Ba2ZnPBi (Cmc21)

Ba2ZnPBi was built from Ba2HgAsBi (Cmc21) by replacing Hg by Zn, then replacing As by P.

The geometry is from PBEsol (VASP, 520 eV cutoff) under symmetry constraints. Values from the machine-learned potential PET-OMat-S follow a separate relaxation.

Computing times, on virtual CPUs of a shared Intel Xeon server
Method | k-points | One run
PBEsol (VASP) | 8×8×4 | 2.9 min on 12 CPUs
HSE06 (VASP) | 4×4×2 | 40 min on 16 CPUs
PET-OMat-S | n/a | under 1 s on 1 CPU
One run is the wall time to compute the 10-atom cell from scratch, at fixed geometry with those k-points, plus any analysis of its bands, orbitals and charges, which differs between methods.

The formation energy's elemental references include orthorhombic P. The density of states is a broadened average over interpolated bands, and can be 20% or more from the value at the Fermi level itself.

The crystal is orthorhombic (Cmc21). Its primitive cell in extended XYZ format, in Å:
10
Lattice="2.1039 -9.108 0 2.1039 9.108 0 0 0 8.2264" pbc="T T T"
P 2.104 -6.48 1.994
P 2.104 6.48 6.107
Ba 2.104 -8.788 4.138
Ba 2.104 8.788 0.025
Ba 2.104 -4.408 7.738
Ba 2.104 4.408 3.625
Zn 2.104 -2.251 5.08
Zn 2.104 2.251 0.966
Bi 2.104 -2.022 2.344
Bi 2.104 2.022 6.458

At 0 K, PET-OMat-S finds no imaginary vibration in a supercell of 20 atoms.

Formation energy (eV/atom): PBEsol gives −0.814, PET-OMat-S gives −0.784
Volume per atom (Å³): PBEsol gives 31.53, PET-OMat-S gives 33.79
Bulk modulus (GPa): PET-OMat-S gives 32
Density of states at E_F (states/eV per atom): PBEsol gives 0.34

It has no band gap in PBEsol.